Relaxed structures: LuVO4

One point defect at a time was put into LuVO4: O vacancy; V vacancy. The perfect cell has 24 atoms. Its lattice was held, and the atoms relaxed.

LuVO4 (I41/a), relaxed in PBE (VASP):
{"group": "I4_1/a", "origin": 2, "cell": {"a": 4.994, "c": 11.035}, "sites": [["Lu", "4a", 0, 0.25, 0.125], ["O", "16f", 0.1507, 0.008, 0.2939], ["V", "4b", 0, 0.25, 0.625]]}

A neutral O vacancy in LuVO4 (I41/a), 24-atom cell, spin-polarized, relaxed in PBE (VASP):
23
Lattice="-2.4972 -2.4972 -5.5176 2.4972 2.4972 -5.5176 4.9944 -4.9944 0" pbc="T T T"
V -0.001 -0.003 -11.021
O 3.761 -3.099 -9.277
O 1.361 -1.735 -9.178
Lu 2.526 -4.955 -8.264
Lu 2.345 0.044 -8.169
O 5.664 -3.777 -7.366
O -0.778 -1.28 -7.448
O 4.158 -1.145 -7.441
O 0.793 -3.718 -7.275
O 3.228 -3.882 -6.363
O 1.682 -1.115 -6.369
V 2.567 -2.437 -5.575
Lu 4.916 -0.089 -5.578
Lu -0.012 -0.013 -5.493
O 6.245 -3.288 -4.574
O -1.17 -1.757 -4.629
O 3.905 -1.72 -4.604
O 1.293 -0.989 -3.686
O 3.798 -4.198 -3.633
V 2.504 -4.935 -2.753
V 2.526 -0.048 -2.808
O 4.187 -3.762 -0.921
O 0.727 -1.287 -0.892

A neutral V vacancy in LuVO4 (I41/a), 24-atom cell, spin-polarized, relaxed in PBE (VASP):
23
Lattice="-2.4972 -2.4972 -5.5176 2.4972 2.4972 -5.5176 4.9944 -4.9944 0" pbc="T T T"
Lu 2.497 -2.497 -10.95
O 3.681 -3.303 -9.123
O 1.313 -1.691 -9.123
V 5.023 -2.612 -8.283
V -0.028 -2.382 -8.283
O 5.809 -3.833 -7.356
O 0.647 -3.702 -7.359
O 4.347 -1.292 -7.359
O -0.815 -1.162 -7.356
O 3.203 -3.78 -6.445
O 1.791 -1.214 -6.445
Lu 0 0 -5.59
V 2.497 -2.497 -5.52
O 1.209 -3.221 -4.599
O 3.785 -1.774 -4.599
O 6.088 -3.44 -4.459
O -1.093 -1.554 -4.459
O 3.726 -4.336 -3.759
O 1.268 -0.659 -3.759
Lu 0.058 -2.457 -2.758
Lu 4.936 -2.537 -2.758
O 4.017 -3.606 -1.04
O 0.978 -1.388 -1.04
